Relaxed structures: BP

Biaxial strain was applied to BP in the (001) plane. Positive strain is tensile. The atoms and the rest of the lattice relaxed, so that the only stress is the imposed one.

BP (F-43m), -2.4% biaxial strain in the (001) plane, relaxed in PBEsol (GPAW):
{"group": "I-4m2", "cell": {"a": 3.121, "c": 4.574}, "sites": [["B", "2a", 0, 0, 0], ["P", "2d", 0, 0.5, 0.75]]}

BP (F-43m), -2.4% biaxial strain in the (001) plane, relaxed in PBEsol+D3(BJ) (VASP):
{"group": "I-4m2", "cell": {"a": 3.098, "c": 4.541}, "sites": [["B", "2a", 0, 0, 0], ["P", "2d", 0, 0.5, 0.75]]}

BP (F-43m), -1.2% biaxial strain in the (001) plane, relaxed in PBEsol (GPAW):
{"group": "I-4m2", "cell": {"a": 3.16, "c": 4.548}, "sites": [["B", "2a", 0, 0, 0], ["P", "2d", 0, 0.5, 0.75]]}

BP (F-43m), -1.2% biaxial strain in the (001) plane, relaxed in PBEsol+D3(BJ) (VASP):
{"group": "I-4m2", "cell": {"a": 3.136, "c": 4.515}, "sites": [["B", "2a", 0, 0, 0], ["P", "2d", 0, 0.5, 0.75]]}

BP (F-43m), +1.2% biaxial strain in the (001) plane, relaxed in PBEsol (GPAW):
{"group": "I-4m2", "cell": {"a": 3.236, "c": 4.497}, "sites": [["B", "2a", 0, 0, 0], ["P", "2d", 0, 0.5, 0.75]]}

BP (F-43m), +1.2% biaxial strain in the (001) plane, relaxed in PBEsol+D3(BJ) (VASP):
{"group": "I-4m2", "cell": {"a": 3.213, "c": 4.463}, "sites": [["B", "2a", 0, 0, 0], ["P", "2d", 0, 0.5, 0.75]]}

BP (F-43m), +2.4% biaxial strain in the (001) plane, relaxed in PBEsol (GPAW):
{"group": "I-4m2", "cell": {"a": 3.275, "c": 4.471}, "sites": [["B", "2a", 0, 0, 0], ["P", "2d", 0, 0.5, 0.75]]}

BP (F-43m), +2.4% biaxial strain in the (001) plane, relaxed in PBEsol+D3(BJ) (VASP):
{"group": "I-4m2", "cell": {"a": 3.251, "c": 4.437}, "sites": [["B", "2a", 0, 0, 0], ["P", "2d", 0, 0.5, 0.75]]}

BP (F-43m), +2.4% biaxial strain in the (001) plane, other dimensions held, relaxed in PBEsol (GPAW):
{"group": "I-4m2", "cell": {"a": 3.275, "c": 4.523}, "sites": [["B", "2a", 0, 0, 0], ["P", "2d", 0, 0.5, 0.75]]}

BP (F-43m), +2.4% biaxial strain in the (001) plane, other dimensions held, relaxed in PBEsol+D3(BJ) (VASP):
{"group": "I-4m2", "cell": {"a": 3.251, "c": 4.489}, "sites": [["B", "2a", 0, 0, 0], ["P", "2d", 0, 0.5, 0.75]]}
